Relaxed structures: Ge2Y2Te5

A uniaxial stress strained Ge2Y2Te5 along [1-100]. Positive strain is tensile. Indices refer to the conventional cell of the ordered crystal (P-3m1). The atoms and the rest of the lattice relaxed, so that the only stress is the imposed one.

Ge2Y2Te5 (P-3m1), relaxed in LDA (CP2K):
{"group": "P-3m1", "cell": {"a": 4.215, "c": 17.139}, "sites": [["Ge", "2d", "1/3", "2/3", 0.0968], ["Te", "1a", 0, 0, 0], ["Te", "2d", "1/3", "2/3", 0.4077], ["Te", "2d", "1/3", "2/3", 0.8038], ["Y", "2c", 0, 0, 0.3134]]}

Ge2Y2Te5 (P-3m1), -0.5% uniaxial strain along [1-100], relaxed in rev-vdW-DF2 (VASP):
{"group": "C2/m", "cell": {"a": 7.406, "b": 4.301, "c": 17.417, "beta": 90.12}, "sites": [["Ge", "4i", 0.1666, 0.5, 0.0969], ["Te", "2a", 0, 0, 0], ["Te", "4i", 0.1665, 0.5, 0.4073], ["Te", "4i", 0.1668, 0.5, 0.8034], ["Y", "4i", 0.0002, 0, 0.3136]]}

Ge2Y2Te5 (P-3m1), -0.5% uniaxial strain along [1-100], relaxed in LDA (CP2K):
{"group": "C2/m", "cell": {"a": 7.263, "b": 4.219, "c": 17.164, "beta": 90.12}, "sites": [["Ge", "4i", 0.1666, 0.5, 0.0969], ["Te", "2a", 0, 0, 0], ["Te", "4i", 0.1664, 0.5, 0.4079], ["Te", "4i", 0.1668, 0.5, 0.8038], ["Y", "4i", 0.0001, 0, 0.3134]]}

Ge2Y2Te5 (P-3m1), -1% uniaxial strain along [1-100], relaxed in rev-vdW-DF2 (VASP):
{"group": "C2/m", "cell": {"a": 7.369, "b": 4.305, "c": 17.444, "beta": 90.24}, "sites": [["Ge", "4i", 0.1665, 0.5, 0.0969], ["Te", "2a", 0, 0, 0], ["Te", "4i", 0.1662, 0.5, 0.4074], ["Te", "4i", 0.1669, 0.5, 0.8034], ["Y", "4i", 0.0002, 0, 0.3136]]}

Ge2Y2Te5 (P-3m1), -1% uniaxial strain along [1-100], relaxed in LDA (CP2K):
{"group": "C2/m", "cell": {"a": 7.226, "b": 4.223, "c": 17.188, "beta": 90.24}, "sites": [["Ge", "4i", 0.1664, 0.5, 0.0969], ["Te", "2a", 0, 0, 0], ["Te", "4i", 0.1661, 0.5, 0.4081], ["Te", "4i", 0.167, 0.5, 0.8037], ["Y", "4i", 0.0001, 0, 0.3135]]}

Ge2Y2Te5 (P-3m1), -1.5% uniaxial strain along [1-100], relaxed in rev-vdW-DF2 (VASP):
{"group": "C2/m", "cell": {"a": 7.332, "b": 4.31, "c": 17.47, "beta": 90.36}, "sites": [["Ge", "4i", 0.1664, 0.5, 0.0969], ["Te", "2a", 0, 0, 0], ["Te", "4i", 0.1659, 0.5, 0.4076], ["Te", "4i", 0.1671, 0.5, 0.8034], ["Y", "4i", 0.0003, 0, 0.3137]]}

Ge2Y2Te5 (P-3m1), -1.5% uniaxial strain along [1-100], relaxed in LDA (CP2K):
{"group": "C2/m", "cell": {"a": 7.19, "b": 4.228, "c": 17.211, "beta": 90.37}, "sites": [["Ge", "4i", 0.1663, 0.5, 0.097], ["Te", "2a", 0, 0, 0], ["Te", "4i", 0.1658, 0.5, 0.4083], ["Te", "4i", 0.1671, 0.5, 0.8037], ["Y", "4i", 0.0002, 0, 0.3135]]}

Ge2Y2Te5 (P-3m1), -1.5% uniaxial strain along [1-100], other dimensions held, relaxed in rev-vdW-DF2 (VASP):
{"group": "C2/m", "cell": {"a": 7.332, "b": 4.298, "c": 17.39, "beta": 90.0}, "sites": [["Ge", "4i", 0.1655, 0.5, 0.9029], ["Te", "2a", 0, 0, 0], ["Te", "4i", 0.1624, 0.5, 0.5913], ["Te", "4i", 0.1689, 0.5, 0.197], ["Y", "4i", 0.0023, 0, 0.3143]]}

Ge2Y2Te5 (P-3m1), -1.5% uniaxial strain along [1-100], other dimensions held, relaxed in LDA (CP2K):
{"group": "C2/m", "cell": {"a": 7.19, "b": 4.214, "c": 17.144, "beta": 90.0}, "sites": [["Ge", "4i", 0.1655, 0.5, 0.9029], ["Te", "2a", 0, 0, 0], ["Te", "4i", 0.1624, 0.5, 0.5907], ["Te", "4i", 0.1688, 0.5, 0.1967], ["Y", "4i", 0.0023, 0, 0.3141]]}
